Computed properties of In4Pd2GaAl (P-6m2)

This crystal was derived from Mg4Pd2GaAl (P-6m2) by replacing Mg by In.

Method
r2SCAN: meta-GGA DFT (VASP), gave the structure
PBEsol: plane-wave DFT (VASP), relaxed for itself
PET-OMat-S: machine-learned potential, relaxed for itself

Computing times, on virtual CPUs of a shared Intel Xeon server
Method | k-points | One run
r2SCAN (VASP) | 10×10×4 | not given
r2SCAN (GPAW) | 10×10×4 | 2.4 min on 8 CPUs
PBEsol (VASP) | 10×10×4 | not given
r2SCAN+rVV10 (VASP) | 10×10×4 | not given
mBEEF (VASP) | 10×10×4 | not given
HSEsol (VASP) | 8×8×4 | not given
HSE06 (VASP) | 8×8×4 | not given
PET-OMat-S | n/a | under 1 s on 1 CPU
PBEsol+DMFT (w2dynamics) | 10×10×4 | not given
One run is the wall time to compute the 8-atom cell from scratch, at fixed geometry with those k-points, plus any analysis of its bands, orbitals and charges, which differs between methods. HSEsol (VASP) takes its exact exchange from every second k-point along each axis. HSE06 (VASP) takes its exact exchange from every second k-point along each axis. DMFT's k-points and times are for primitive cells, which can have fewer atoms, and one run covers its bands and all the iterations of its loop.

A machine-learned potential finds that this structure, once disturbed, distorts and gains at least 46 meV per atom. The density of states is a broadened average over interpolated bands, and can be 20% or more from the value at the Fermi level itself.

Structure
The crystal is hexagonal (P-6m2). Its primitive cell in fractional coordinates:
a, b, c = 4.476, 4.476, 9.465 Å; α, β, γ = 90°, 90°, 120°
In 0 0 0.3346
In 0 0 0.6654
In 0.6667 0.3333 0.1677
In 0.6667 0.3333 0.8323
Al 0.3333 0.6667 0.5
Ga 0.3333 0.6667 0
Pd 0 0 0
Pd 0.6667 0.3333 0.5

Properties
Formation energy (eV/atom): r2SCAN gives −0.217, PBEsol gives −0.212, PET-OMat-S gives −0.210
Volume per atom (Å³): r2SCAN gives 20.53, PBEsol gives 20.05, PET-OMat-S gives 21.17
Density of states at E_F (states/eV per atom): r2SCAN gives 0.38, PBEsol gives 0.38

It has no band gap in r2SCAN. It has none in HSEsol or HSE06 either. Dynamical mean-field theory (PBEsol+DMFT in w2dynamics; U = 5.1 eV and J = 0.7 eV on Pd d) describes the paramagnet at 600 K. Such results depend on U and J. The paramagnet is a Fermi liquid. It has a mass enhancement of 1.0 and no large unscreened d moment.

Stability
At 0 K, PET-OMat-S finds it unstable, with imaginary vibration at the zone centre (down to 55i cm⁻¹).